La4MnFe3Si4 (P-4m2)

The starting structure is that of LaFeSi (P4/nmm), with 1/4 of the Fe replaced by Mn in one ordered arrangement.

Structure relaxed by PBEsol in the program VASP. Relaxed separately: the machine-learned potential MACE-MPA-0.

Computing times, on virtual CPUs of a shared server
Method | k-points | One run
PBEsol (VASP) | 8×8×2 | 4.2 min on 16 CPUs
MACE-MPA-0 | n/a | under 1 s on 1 CPU
One run is the wall time to compute the 12-atom cell from scratch, at fixed geometry with those k-points, plus any analysis of its bands, orbitals and charges, which differs between methods.

The density of states is a broadened average over interpolated bands, and can be 20% or more from the value at the Fermi level itself. The formation energy's elemental references include antiferromagnetic fcc Mn. The spins were started parallel, and another order may lie lower. The k-mesh alone can make changes of about 3% in the density of states, so its trend here is hardly resolved.

Property | PBEsol | MACE-MPA-0
Formation energy (eV/atom) | −0.600 | −0.576
Spin moment per atom (μB) | 0.13 | n/a
Volume per atom (Å³) | 19.27 | 19.81
Bulk modulus (GPa) | n/a | 49
Density of states within 0.4 eV of E_F (states/eV per atom) | 0.93 | n/a

It has no band gap in PBEsol, and the states at the Fermi level are mainly Fe d, Mn d and La d. PBEsol in the program GPAW has no result, as it didn't converge within the allowed steps.

At 0 K, MACE-MPA-0 finds no imaginary vibration in a supercell of 48 atoms.

{"space_group": "P-4m2 (No. 115)", "abc_angstrom": [4.061, 4.061, 14.026], "angles": [90, 90, 90], "sites": [["Si", "2g", 0.5, 0, 0.0786], ["Si", "2g", 0, 0.5, 0.4183], ["Mn", "1c", 0.5, 0.5, 0.5], ["Fe", "1a", 0, 0, 0], ["Fe", "1b", 0.5, 0.5, 0], ["Fe", "1d", 0, 0, 0.5], ["La", "2g", 0.5, 0, 0.3418], ["La", "2g", 0, 0.5, 0.1557]]}